Sc2GeSi (Amm2)

This crystal was modelled from Gd2GeSi (Amm2; itself made from GdGe by substitution) by replacing Gd by Sc.

VASP relaxed the cell in PBEsol, with PBE PAW potentials (Si, Sc_sv, Ge_d), a 500 eV cutoff, Gaussian smearing of 0.1 eV. A copy was also relaxed with the machine-learned potential SevenNet-0.

Computing times, on virtual CPUs of a shared server
Method | k-points | One run
PBEsol (VASP) | 9×9×9 | 25 s on 6 CPUs
r2SCAN (VASP) | 9×9×9 | 8.5 min on 1 CPU
SevenNet-0 | n/a | under 1 s on 1 CPU
One run is the wall time to compute the 4-atom cell from scratch, at fixed geometry with those k-points, plus any analysis of its bands, orbitals and charges, which differs between methods.

The density of states is a broadened average over interpolated bands, and can be 20% or more from the value at the Fermi level itself. The Fermi velocity is from interpolated bands, which at times puts it 10 to 20% too low.

Property | PBEsol | SevenNet-0
Formation energy (eV/atom) | −0.897 | −0.847
Volume per atom (Å³) | 18.11 | 18.74
Bulk modulus (GPa) | n/a | 98
Density of states at E_F (states/eV per atom) | 0.50 | n/a
Mean Fermi velocity (10⁵ m/s) | 4.4 | n/a

It has no band gap in PBEsol, and the states at the Fermi level are mainly Sc d.

At 0 K, SevenNet-0 finds no imaginary vibration in a supercell of 64 atoms.

The crystal is orthorhombic (Amm2). Its primitive cell in POSCAR format:
Sc2GeSi
1.0
0 3.686 0
-1.9819 0 4.9572
1.9819 0 4.9572
Si Ge Sc
1 1 2
Direct
0.5 0.4142 0.4142
0 0.5848 0.5848
0 0.8623 0.8623
0.5 0.1388 0.1388